Orthorhombic HfMnAl from first principles

The starting structure is Materials Project mp-1224495.

VASP relaxed the atoms and the lattice in PBE, with PBE PAW potentials (Al, Mn_pv, Hf_pv), a 520 eV cutoff, Gaussian smearing of 0.1 eV and 5×3×3 k-points along the computed cell's own vectors. The spins are collinear and spin–orbit coupling is left out, so no moment has an orbital part. An atom's moment is the part within a sphere round it, so the atoms' moments needn't add up to the cell's. In a test, such moments on V to Ni lay typically 0.2 to 0.4 μB from measured ordered moments. In a test, a search of spin orders like the one below ended with antiparallel spins for three in four known antiferromagnets, and with parallel ones for seven in eight ferromagnets.

Computing times, on virtual CPUs of a shared server
Method | k-points | Work | Runs | Total CPU time
PBE (VASP) | 5×3×3 | 1 cell of 24 atoms, relaxed | 16 | 15 h
A total includes any relaxation, mostly from another method's geometry, and further runs for band edges, spin states, other properties or references, whose cells and meshes can differ.

The PBE formation energy is against the pure elements, each relaxed by the same method, and has no fitted corrections. In a test on known compounds, such values lay typically 0.05 eV per atom from measured enthalpies, and over 0.18 in one case of ten. It doesn't show whether the crystal is stable against other compounds.

The crystal is orthorhombic (Amm2). Its 24-atom cell in extended XYZ format, in Å:
24
Lattice="0 -5.1859 0 -8.3552 0 0 0 0 -8.8307" pbc="T T T"
Al -6.161 0 -8.78
Al -2.194 0 -8.78
Al 0 -3.914 -5.192
Al 0 -1.272 -5.192
Al -6.161 -2.593 -4.365
Al -2.194 -2.593 -4.365
Al 0 -1.321 -0.777
Al 0 -3.865 -0.777
Mn 0 0 -7.352
Mn -4.178 -1.204 -3.623
Mn -4.178 -3.982 -3.623
Mn -4.178 0 -1.518
Mn 0 -2.593 -2.937
Mn -4.178 -3.797 -8.038
Mn -4.178 -1.389 -8.038
Mn -4.178 -2.593 -5.933
Hf -6.672 0 -2.955
Hf -5.644 0 -5.923
Hf -2.711 0 -5.923
Hf -1.683 0 -2.955
Hf -6.672 -2.593 -7.37
Hf -5.644 -2.593 -1.507
Hf -2.711 -2.593 -1.507
Hf -1.683 -2.593 -7.37

Spin moments in μB, in the same order of atoms:
PBE: 0.00 0.00 0.00 0.00 0.00 0.00 0.00 0.00 2.34 1.54 1.54 1.66 −2.34 −1.53 −1.53 −1.66 −0.03 0.02 0.02 −0.03 0.03 −0.03 −0.03 0.03

Net spin moment of the 24-atom cell: PBE gives 0.01 μB
Formation energy: PBE gives −0.353 eV/atom
Volume: PBE gives 15.94 Å³ per atom

In PBE the state given has antiparallel spins that cancel, and no gap or one of under 0.1 eV. Its spins started with sizes of 4 μB on some of the Mn. The cell was doubled to hold this order. The crystal was first relaxed from a start with parallel spins, and two other patterns of signs were then tried at that geometry. The lower lay 4 meV per atom of Mn below the first state, so it was relaxed in its turn and is the one given. The first had antiparallel spins that don't cancel, with a net moment of 4.33 μB for this cell. So small a difference leaves the true order open. The relaxation kept the symmetry of the atoms and their starting spins. Any distortions of under 0.02 Å were then averaged out.